CSnSi4N8 (Pm)

This crystal was derived from GeSi5N8 (Pm; itself made from Si3N4 by substitution) by replacing 20% of the Si by Sn in an ordered pattern, then replacing Ge by C.

Structure relaxed by PBEsol in our DFT code. Also run on that structure: the hybrid PBE0@PBE (GPAW). Relaxed separately: the machine-learned potential MACE-MPA-0.

Computing times, on virtual CPUs of a shared Intel Xeon (Granite Rapids) server
Method | k-points | One run
PBEsol (our DFT code) | 4×8×4 | 1.7 min on 1 CPU
PBE0@PBE (GPAW) | 2×5×2 | not given
MACE-MPA-0 | n/a | under 1 s on 1 CPU
One run is the wall time to compute the 14-atom cell from scratch, at fixed geometry with those k-points, plus any analysis of its bands, orbitals and charges, which differs between methods.

A machine-learned potential finds that this structure, once disturbed, distorts and gains at least 90 meV per atom. The formation energy's elemental references include diamond-cubic C. In PBEsol, the valence edge lies off the points of symmetry and was only roughly located, which at times puts the hole mass 10% or more off.

Property | PBEsol | PBE0@PBE | MACE-MPA-0
Band gap (eV) | 1.50 | 3.68 | n/a
Formation energy (eV/atom) | −0.451 | n/a | −0.426
Volume per atom (Å³) | 10.56 | n/a | 10.90
Harmonic-mean hole mass (m_e) | 1.64 | n/a | n/a

In PBEsol the gap is indirect; the valence edge is mainly N p; the conduction edge is mainly C p, N p and N s. In VASP, PBEsol gives a formation energy of −0.493 eV/atom.

At 0 K, MACE-MPA-0 finds it unstable, with imaginary vibration at the zone centre (down to 462i cm⁻¹).

Monoclinic, Pm (No. 6), with a = 7.507 Å, b = 2.934 Å, c = 7.625 Å, β = 118.4°
N 1a (0.704, 0, 0.331), 1b (0.354, 1/2, 0.686), 1a (0.304, 0, 0.367), 1b (0.248, 1/2, 0.996), 1b (0.955, 1/2, 0.277), 1a (0.032, 0, 0.668), 1b (0.715, 1/2, 0.676), 1a (0.684, 0, 0.003)
Sn 1a (0.402, 0, 0.165)
Si 1b (0.166, 1/2, 0.751), 1b (0.223, 1/2, 0.420), 1a (0.780, 0, 0.589), 1b (0.612, 1/2, 0.845)
C 1a (0.819, 0, 0.225)